Relaxed structures: Zn4B6O13

The amount of Se in Zn4B6O13 was varied, by putting it in place of one O atom (4-fold site) in cells of 46 and 23 atoms. In each cell the atoms and the lattice relaxed.

Zn4B6O13 (I-43m), relaxed in HSE06 (our DFT code):
{"group": "I-43m", "cell": {"a": 7.467}, "sites": [["B", "12d", 0, 0.25, 0.5], ["O", "2a", 0, 0, 0], ["O", "24g", 0.0837, 0.3599, 0.6401], ["Zn", "8c", 0.1534, 0.1534, 0.1534]]}

Zn4B6O13 (I-43m), relaxed in N12 (VASP):
{"group": "I-43m", "cell": {"a": 7.422}, "sites": [["B", "12d", 0, 0.25, 0.5], ["O", "2a", 0, 0, 0], ["O", "24g", 0.083, 0.36, 0.64], ["Zn", "8c", 0.1536, 0.1536, 0.1536]]}

Zn4B6O13 (I-43m), relaxed in WC (Quantum ESPRESSO):
{"group": "I-43m", "cell": {"a": 7.464}, "sites": [["B", "12d", 0, 0.25, 0.5], ["O", "2a", 0, 0, 0], ["O", "24g", 0.0852, 0.36, 0.64], ["Zn", "8c", 0.1525, 0.1525, 0.1525]]}

Zn4B6O13 (I-43m), relaxed in HSE12 (our DFT code):
{"group": "I-43m", "cell": {"a": 7.45}, "sites": [["B", "12d", 0, 0.25, 0.5], ["O", "2a", 0, 0, 0], ["O", "24g", 0.0838, 0.3599, 0.6401], ["Zn", "8c", 0.1534, 0.1534, 0.1534]]}

Zn4B6O13 (I-43m), relaxed in LDA (CP2K):
{"group": "I-43m", "cell": {"a": 7.414}, "sites": [["B", "12d", 0, 0.25, 0.5], ["O", "2a", 0, 0, 0], ["O", "24g", 0.0861, 0.3602, 0.6398], ["Zn", "8c", 0.152, 0.152, 0.152]]}

Se substituting for O (4-fold site) in Zn4B6O13 (I-43m), 3.85% Se, relaxed in HSE06 (our DFT code):
{"group": "P-43m", "cell": {"a": 7.581}, "sites": [["B", "12h", 0, 0.2511, 0.5], ["O", "1b", 0.5, 0.5, 0.5], ["O", "12i", 0.0792, 0.3591, 0.3591], ["O", "12i", 0.1434, 0.1434, 0.5743], ["Se", "1a", 0, 0, 0], ["Zn", "4e", 0.1751, 0.1751, 0.8249], ["Zn", "4e", 0.3428, 0.3428, 0.3428]]}

Se substituting for O (4-fold site) in Zn4B6O13 (I-43m), 3.85% Se, relaxed in PBEsol (VASP):
{"group": "P-43m", "cell": {"a": 7.586}, "sites": [["B", "12h", 0, 0.2511, 0.5], ["O", "1b", 0.5, 0.5, 0.5], ["O", "12i", 0.0809, 0.3593, 0.3593], ["O", "12i", 0.1431, 0.1431, 0.5759], ["Se", "1a", 0, 0, 0], ["Zn", "4e", 0.1738, 0.1738, 0.8262], ["Zn", "4e", 0.3439, 0.3439, 0.3439]]}

Se substituting for O (4-fold site) in Zn4B6O13 (I-43m), 3.85% Se, relaxed in r2SCAN (our DFT code):
{"group": "P-43m", "cell": {"a": 7.576}, "sites": [["B", "12h", 0, 0.2511, 0.5], ["O", "1b", 0.5, 0.5, 0.5], ["O", "12i", 0.0805, 0.3593, 0.3593], ["O", "12i", 0.1431, 0.1431, 0.5755], ["Se", "1a", 0, 0, 0], ["Zn", "4e", 0.1742, 0.1742, 0.8258], ["Zn", "4e", 0.3437, 0.3437, 0.3437]]}

Se substituting for O (4-fold site) in Zn4B6O13 (I-43m), 3.85% Se, relaxed in N12 (VASP):
{"group": "P-43m", "cell": {"a": 7.532}, "sites": [["B", "12h", 0, 0.251, 0.5], ["O", "1b", 0.5, 0.5, 0.5], ["O", "12i", 0.0787, 0.3593, 0.3593], ["O", "12i", 0.1431, 0.1431, 0.5737], ["Se", "1a", 0, 0, 0], ["Zn", "4e", 0.1749, 0.1749, 0.8251], ["Zn", "4e", 0.343, 0.343, 0.343]]}

Se substituting for O (4-fold site) in Zn4B6O13 (I-43m), 3.85% Se, relaxed in r2SCAN+D3(BJ) (our DFT code):
{"group": "P-43m", "cell": {"a": 7.56}, "sites": [["B", "12h", 0, 0.2511, 0.5], ["O", "1b", 0.5, 0.5, 0.5], ["O", "12i", 0.0808, 0.3594, 0.3594], ["O", "12i", 0.1431, 0.1431, 0.5758], ["Se", "1a", 0, 0, 0], ["Zn", "4e", 0.1739, 0.1739, 0.8261], ["Zn", "4e", 0.344, 0.344, 0.344]]}

Se substituting for O (4-fold site) in Zn4B6O13 (I-43m), 3.85% Se, relaxed in HSE12 (our DFT code):
{"group": "P-43m", "cell": {"a": 7.565}, "sites": [["B", "12h", 0, 0.2511, 0.5], ["O", "1b", 0.5, 0.5, 0.5], ["O", "12i", 0.0793, 0.3592, 0.3592], ["O", "12i", 0.1434, 0.1434, 0.5743], ["Se", "1a", 0, 0, 0], ["Zn", "4e", 0.1752, 0.1752, 0.8248], ["Zn", "4e", 0.3428, 0.3428, 0.3428]]}

Se substituting for O (4-fold site) in Zn4B6O13 (I-43m), 3.85% Se, relaxed in LDA (CP2K):
{"group": "P-43m", "cell": {"a": 7.526}, "sites": [["B", "12h", 0, 0.2511, 0.5], ["O", "1b", 0.5, 0.5, 0.5], ["O", "12i", 0.082, 0.3595, 0.3595], ["O", "12i", 0.1429, 0.1429, 0.5767], ["Se", "1a", 0, 0, 0], ["Zn", "4e", 0.1734, 0.1734, 0.8266], ["Zn", "4e", 0.3445, 0.3445, 0.3445]]}
